Relaxed structures: MnGa

Hydrostatic pressure was applied to MnGa. The atoms and the lattice relaxed at each pressure.

MnGa (P4/mmm), at 3 GPa, spin-polarized, relaxed in PBE (GPAW):
{"group": "P4/mmm", "cell": {"a": 2.703, "c": 3.616}, "sites": [["Ga", "1a", 0, 0, 0], ["Mn", "1d", 0.5, 0.5, 0.5]]}

MnGa (P4/mmm), at 3 GPa, spin-polarized, relaxed in r2SCAN (VASP):
{"group": "P4/mmm", "cell": {"a": 2.667, "c": 3.716}, "sites": [["Ga", "1a", 0, 0, 0], ["Mn", "1d", 0.5, 0.5, 0.5]]}

MnGa (P4/mmm), at 3 GPa, spin-polarized, relaxed in LDA (CP2K):
{"group": "P4/mmm", "cell": {"a": 2.631, "c": 3.525}, "sites": [["Ga", "1a", 0, 0, 0], ["Mn", "1d", 0.5, 0.5, 0.5]]}

MnGa (P4/mmm), at 6 GPa, spin-polarized, relaxed in PBE (GPAW):
{"group": "P4/mmm", "cell": {"a": 2.688, "c": 3.587}, "sites": [["Ga", "1a", 0, 0, 0], ["Mn", "1d", 0.5, 0.5, 0.5]]}

MnGa (P4/mmm), at 6 GPa, spin-polarized, relaxed in r2SCAN (VASP):
{"group": "P4/mmm", "cell": {"a": 2.652, "c": 3.67}, "sites": [["Ga", "1a", 0, 0, 0], ["Mn", "1d", 0.5, 0.5, 0.5]]}

MnGa (P4/mmm), at 6 GPa, spin-polarized, relaxed in LDA (CP2K):
{"group": "P4/mmm", "cell": {"a": 2.62, "c": 3.499}, "sites": [["Ga", "1a", 0, 0, 0], ["Mn", "1d", 0.5, 0.5, 0.5]]}

MnGa (P4/mmm), at 9 GPa, spin-polarized, relaxed in PBE (GPAW):
{"group": "P4/mmm", "cell": {"a": 2.675, "c": 3.561}, "sites": [["Ga", "1a", 0, 0, 0], ["Mn", "1d", 0.5, 0.5, 0.5]]}

MnGa (P4/mmm), at 9 GPa, spin-polarized, relaxed in r2SCAN (VASP):
{"group": "P4/mmm", "cell": {"a": 2.638, "c": 3.641}, "sites": [["Ga", "1a", 0, 0, 0], ["Mn", "1d", 0.5, 0.5, 0.5]]}

MnGa (P4/mmm), at 9 GPa, spin-polarized, relaxed in LDA (CP2K):
{"group": "P4/mmm", "cell": {"a": 2.609, "c": 3.475}, "sites": [["Ga", "1a", 0, 0, 0], ["Mn", "1d", 0.5, 0.5, 0.5]]}
